Relaxed structures: LaYSc2O6

One point defect at a time was put into LaYSc2O6: Sc vacancy (site 1 of 2); O interstitial. The perfect cell has 30 atoms. Its lattice was held, and the atoms relaxed.

A neutral Sc vacancy (site 1 of 2) in LaYSc2O6 (R3), 30-atom cell, spin-polarized, relaxed in PBEsol (VASP):
29
Lattice="2.8892 -5.0042 0 2.8892 5.0042 0 0 0 14.8247" pbc="T T T"
Y 2.889 1.668 0.677
O 3.626 -3.12 1.103
O 1.264 -1.581 1.103
O 3.778 -0.304 1.103
Sc 2.889 -1.668 2.65
O 2.001 -3.292 3.658
O 4.74 -1.625 3.658
O 1.927 -0.087 3.658
Sc 0 0 4.494
La 2.889 1.668 5.021
O 3.425 -3.393 5.742
O 1.127 -1.27 5.742
O 4.115 -0.341 5.742
Y 2.889 -1.668 7.201
O 1.947 -3.128 8.683
O 4.625 -1.754 8.683
O 2.095 -0.122 8.683
Sc 2.889 1.668 9.415
Y 0 0 9.584
La 2.889 -1.668 10.677
O 3.92 0.422 10.901
O 1.295 1.399 10.901
O 3.453 3.184 10.901
Sc 2.889 1.668 12.34
O 2.254 0.132 13.67
O 4.537 1.885 13.67
O 1.877 2.986 13.67
Sc 2.889 -1.668 14.541
La 0 0 14.492

A neutral O interstitial in LaYSc2O6 (R3), 30-atom cell, relaxed in PBEsol (VASP):
31
Lattice="2.8892 -5.0042 0 2.8892 5.0042 0 0 0 14.8247" pbc="T T T"
Y 2.858 1.7 0.678
O 3.624 -3.05 1.145
O 3.708 -0.259 1.144
O 1.251 -1.597 1.156
Sc 2.88 -1.597 2.57
O 2.208 -3.081 3.862
O 4.547 -1.452 3.857
O 1.955 -0.234 3.863
Sc 2.898 -4.905 4.497
La 2.898 1.757 4.796
Y 2.943 -1.596 5.685
O 4.201 0.23 5.924
O 0.856 1.371 6.076
O 3.667 3.623 6.104
Sc 5.71 0.019 7.392
O 4.047 -1.32 7.883
O 1.515 0.021 8.905
O 4.766 1.211 8.915
O 2.173 3.309 8.871
Sc 2.825 1.397 9.561
La 2.766 -1.818 9.866
Y 5.692 -0.076 10.602
O 3.587 2.922 10.969
O 3.547 0.13 11.08
O 1.185 1.598 11.113
Sc 2.798 1.634 12.467
O 2.126 0.169 13.793
O 4.5 1.815 13.761
O 1.912 3.054 13.759
Sc 2.849 -1.662 14.455
La 5.741 0.023 14.792
